Relaxed structures: Zn4S3Te

In Zn4S3Te, a fraction x of the Zn atoms was replaced by Mg. Every composition used one cell of 8 atoms with 4 of these sites, and the atoms and the lattice relaxed.

Zn4S3Te (Amm2), relaxed in PBE (VASP):
{"group": "Amm2", "cell": {"a": 3.99, "b": 7.98, "c": 11.26}, "sites": [["S", "2b", 0.5, 0, 0.8747], ["S", "4d", 0, 0.2483, 0.1252], ["Te", "2b", 0.5, 0, 0.3741], ["Zn", "2a", 0, 0, 0.5179], ["Zn", "2a", 0, 0, 0.998], ["Zn", "4e", 0.5, 0.2337, 0.7424]]}

Zn4S3Te (Amm2), relaxed in r2SCAN (GPAW):
{"group": "Amm2", "cell": {"a": 3.939, "b": 7.878, "c": 11.109}, "sites": [["S", "2b", 0.5, 0, 0.8747], ["S", "4d", 0, 0.2482, 0.1253], ["Te", "2b", 0.5, 0, 0.3743], ["Zn", "2a", 0, 0, 0.5178], ["Zn", "2a", 0, 0, 0.998], ["Zn", "4e", 0.5, 0.2338, 0.7424]]}

Zn4S3Te (Amm2), relaxed in LDA (CP2K):
{"group": "Amm2", "cell": {"a": 3.888, "b": 7.779, "c": 10.972}, "sites": [["S", "2b", 0.5, 0, 0.8748], ["S", "4d", 0, 0.2473, 0.1253], ["Te", "2b", 0.5, 0, 0.3741], ["Zn", "2a", 0, 0, 0.519], ["Zn", "2a", 0, 0, 0.9978], ["Zn", "4e", 0.5, 0.2329, 0.7419]]}

MgZn3S3Te (Amm2), relaxed in LDA (CP2K):
{"group": "Amm2", "cell": {"a": 3.943, "b": 7.913, "c": 11.148}, "sites": [["Mg", "2a", 0, 0, 0.9994], ["S", "2b", 0.5, 0, 0.867], ["S", "4d", 0, 0.2424, 0.6296], ["Te", "2b", 0.5, 0, 0.3729], ["Zn", "2a", 0, 0, 0.5171], ["Zn", "4e", 0.5, 0.2322, 0.7422]]}

Mg2Zn2S3Te (Amm2), relaxed in PBEsol (GPAW):
{"group": "Amm2", "cell": {"a": 3.986, "b": 8.081, "c": 11.435}, "sites": [["Mg", "2a", 0, 0, 0.5265], ["Mg", "2a", 0, 0, 0.9935], ["S", "2b", 0.5, 0, 0.8619], ["S", "4d", 0, 0.2421, 0.1311], ["Te", "2b", 0.5, 0, 0.3701], ["Zn", "4e", 0.5, 0.2377, 0.7428]]}

Mg2Zn2S3Te (Amm2), relaxed in LDA (CP2K):
{"group": "Amm2", "cell": {"a": 3.968, "b": 8.048, "c": 11.364}, "sites": [["Mg", "2a", 0, 0, 0.5257], ["Mg", "2a", 0, 0, 0.9938], ["S", "2b", 0.5, 0, 0.8605], ["S", "4d", 0, 0.2427, 0.1327], ["Te", "2b", 0.5, 0, 0.3696], ["Zn", "4e", 0.5, 0.2369, 0.7425]]}

Mg3ZnS3Te (Amm2), relaxed in LDA (CP2K):
{"group": "Amm2", "cell": {"a": 4.093, "b": 8.121, "c": 11.446}, "sites": [["Mg", "2a", 0, 0, 0.9997], ["Mg", "4e", 0.5, 0.2303, 0.7411], ["S", "2b", 0.5, 0, 0.8779], ["S", "4d", 0, 0.2429, 0.6221], ["Te", "2b", 0.5, 0, 0.3807], ["Zn", "2a", 0, 0, 0.5155]]}

Mg4S3Te (Amm2), relaxed in r2SCAN (GPAW):
{"group": "Amm2", "cell": {"a": 4.148, "b": 8.316, "c": 11.684}, "sites": [["Mg", "2a", 0, 0, 0.5197], ["Mg", "2a", 0, 0, 0.9983], ["Mg", "4e", 0.5, 0.2321, 0.7414], ["S", "2b", 0.5, 0, 0.8747], ["S", "4d", 0, 0.2472, 0.1255], ["Te", "2b", 0.5, 0, 0.3735]]}

Mg4S3Te (Amm2), relaxed in LDA (CP2K):
{"group": "Amm2", "cell": {"a": 4.127, "b": 8.291, "c": 11.618}, "sites": [["Mg", "2a", 0, 0, 0.5183], ["Mg", "2a", 0, 0, 0.9991], ["Mg", "4e", 0.5, 0.2314, 0.7421], ["S", "2b", 0.5, 0, 0.8754], ["S", "4d", 0, 0.2479, 0.1253], ["Te", "2b", 0.5, 0, 0.3725]]}
